Computed properties of Ba3Au2P4 (C2/m)

This crystal was modelled from Ba3Ag2Sb4 (C2/m) by replacing Sb by P, then replacing Ag by Au.

PBEsol: plane-wave DFT, gave the structure
HSE06: hybrid DFT, relaxed for itself
PET-OMat-S: machine-learned potential, relaxed for itself
r2SCAN: meta-GGA DFT, relaxed for itself

Computing times, on virtual CPUs of a shared AMD EPYC server
Method | k-points | One run
PBEsol | 8×8×4 | 86 s on 1 CPU
r2SCAN | 8×8×4 | 74 s on 1 CPU
HISS | 8×8×4 | 72 s on 8 CPUs
HSE06 | 8×8×4 | 67 s on 8 CPUs
PET-OMat-S | n/a | under 1 s on 1 CPU
One run is the wall time to compute the 9-atom cell from scratch, at fixed geometry with those k-points, plus any analysis of its bands, orbitals and charges, which differs between methods.

PBEsol: This metal's shear constants change too much with the k-mesh or smearing to give. The formation energy's elemental references include orthorhombic P. HSE06 tends to make a metal's bands too wide and its moments too large, so a GGA is often nearer to measurement. The density of states is a broadened average over interpolated bands, and can be 20% or more from the value at the Fermi level itself.

The crystal is monoclinic (C2/m). Its primitive cell in extended XYZ format, in Å:
9
Lattice="-0.7525 -2.1833 -5.8085 -0.7525 2.1833 -5.8085 8.4561 0 -0.5797" pbc="T T T"
Au 5.531 0 -4.926
Au 1.42 0 -7.271
P 3.272 0 -0.927
P 3.679 0 -11.269
P 7.677 0 -3.748
P -0.726 0 -8.449
Ba 0 0 0
Ba 2.273 0 -4.087
Ba 4.678 0 -8.11

Property | PBEsol | HSE06 | PET-OMat-S | r2SCAN
Formation energy (eV/atom) | −0.867 | −0.865 | −0.820 | −0.937
Volume per atom (Å³) | 24.04 | 24.85 | 25.69 | 25.07
Bulk modulus (GPa) | 67 | n/a | 56 | n/a
Density of states at E_F (states/eV per atom) | 0.35 | 0.30 | n/a | 0.34
Highest phonon at Γ (cm⁻¹) | 342 | n/a | 379 | 325

It has no band gap in PBEsol. It has none in HISS or HSE06 either. With 10×10×5 k-points in place of 8×8×4, PBEsol gives a density of states at E_F of 0.40 states/eV per atom.

At 0 K, PBEsol finds no imaginary vibration at the zone centre, though r2SCAN finds it unstable against strain.